Relaxed structures: Ga5N2As2Sb

In Ga5N2As2Sb, a fraction x of the N atoms was replaced by P. Every composition used one cell of 10 atoms with 2 of these sites, and the atoms and the lattice relaxed.

Ga5PNAs2Sb (Cm), relaxed in PBEsol (VASP):
{"group": "Cm", "cell": {"a": 12.838, "b": 3.874, "c": 9.472, "beta": 119.93}, "sites": [["As", "2a", 0.1014, 0.5, 0.4158], ["As", "2a", 0.2848, 0.5, 0.1666], ["Ga", "2a", 0.0464, 0, 0.7819], ["Ga", "2a", 0.0886, 0.5, 0.1483], ["Ga", "2a", 0.1953, 0, 0.5917], ["Ga", "2a", 0.2841, 0.5, 0.9073], ["Ga", "2a", 0.3893, 0, 0.3269], ["N", "2a", 0.2079, 0, 0.8065], ["P", "2a", 0.4952, 0.5, 0.9936], ["Sb", "2a", 0.407, 0, 0.6116]]}

Ga5P2As2Sb (Cm), relaxed in r2SCAN (VASP):
{"group": "Cm", "cell": {"a": 13.293, "b": 4.011, "c": 9.828, "beta": 119.5}, "sites": [["As", "2a", 0.0961, 0.5, 0.397], ["As", "2a", 0.2944, 0.5, 0.1852], ["Ga", "2a", 0.0173, 0, 0.7765], ["Ga", "2a", 0.0963, 0.5, 0.1462], ["Ga", "2a", 0.189, 0, 0.5539], ["Ga", "2a", 0.3032, 0.5, 0.9406], ["Ga", "2a", 0.3946, 0, 0.334], ["P", "2a", 0.0024, 0, 0.0068], ["P", "2a", 0.205, 0, 0.805], ["Sb", "2a", 0.4018, 0, 0.605]]}

Ga5P2As2Sb (Cm), relaxed in PBEsol (VASP):
{"group": "Cm", "cell": {"a": 13.26, "b": 4.002, "c": 9.807, "beta": 119.48}, "sites": [["As", "2a", 0.2059, 0, 0.8155], ["As", "2a", 0.4037, 0, 0.6028], ["Ga", "2a", 0.1057, 0.5, 0.6664], ["Ga", "2a", 0.1966, 0, 0.0601], ["Ga", "2a", 0.311, 0.5, 0.4456], ["Ga", "2a", 0.4039, 0, 0.8539], ["Ga", "2a", 0.4824, 0.5, 0.2231], ["P", "2a", 0.2948, 0.5, 0.1947], ["P", "2a", 0.4976, 0.5, 0.993], ["Sb", "2a", 0.0982, 0.5, 0.395]]}
